Relaxed structures: Hf2Te3S3

Sheets with different numbers of (001) layers were taken from layered Hf2Te3S3, stacked as in the bulk. Indices refer to the conventional cell of the ordered crystal (Pm). Each sheet stands free in vacuum, and its atoms and in-plane lattice relaxed.

A sheet of Hf2Te3S3 (Pm), 1 layer, relaxed in PBE+D3(BJ):
8
Lattice="3.7038 0 0 0 5.3703 0 0 0 19.7705" pbc="T T F"
Te 0 5.295 6.494
S 0 2.635 6.897
Hf 1.852 1.417 8.186
S 1.852 4.052 9.443
Te 0 1.379 10.384
Hf 0 4.066 11.352
S 1.852 5.224 12.774
Te 1.852 2.783 13.283

A sheet of Hf2Te3S3 (Pm), 2 layers, relaxed in PBE+D3(BJ):
16
Lattice="3.6955 0 0 0 5.3721 0 0 0 29.346" pbc="T T F"
Te 0 5.295 6.49
S 0 2.638 6.891
Hf 1.848 1.42 8.18
S 1.848 4.054 9.433
Te 0 1.378 10.387
Hf 0 4.065 11.351
S 1.848 5.216 12.773
Te 1.848 2.773 13.267
Te 0 0.754 16.098
S 0 3.467 16.465
Hf 1.848 2.258 17.768
S 1.848 4.885 19.019
Te 0 2.211 19.965
Hf 0 4.897 20.93
S 1.848 0.684 22.354
Te 1.848 3.612 22.86

A sheet of Hf2Te3S3 (Pm), 3 layers, relaxed in PBE+D3(BJ):
24
Lattice="3.6928 0 0 0 5.373 0 0 0 38.9215" pbc="T T F"
Te 0 5.299 6.507
S 0 2.642 6.907
Hf 1.846 1.423 8.198
S 1.846 4.057 9.45
Te 0 1.381 10.406
Hf 0 4.068 11.369
S 1.846 5.219 12.792
Te 1.846 2.772 13.283
Te 0 0.755 16.097
S 0 3.472 16.463
Hf 1.846 2.262 17.765
S 1.846 4.882 19.008
Te 0 2.207 19.967
Hf 0 4.893 20.929
S 1.846 0.671 22.349
Te 1.846 3.595 22.839
Te 0 1.581 25.657
S 0 4.295 26.022
Hf 1.846 3.086 27.326
S 1.846 0.34 28.576
Te 0 3.039 29.523
Hf 0 0.353 30.487
S 1.846 1.512 31.913
Te 1.846 4.44 32.418
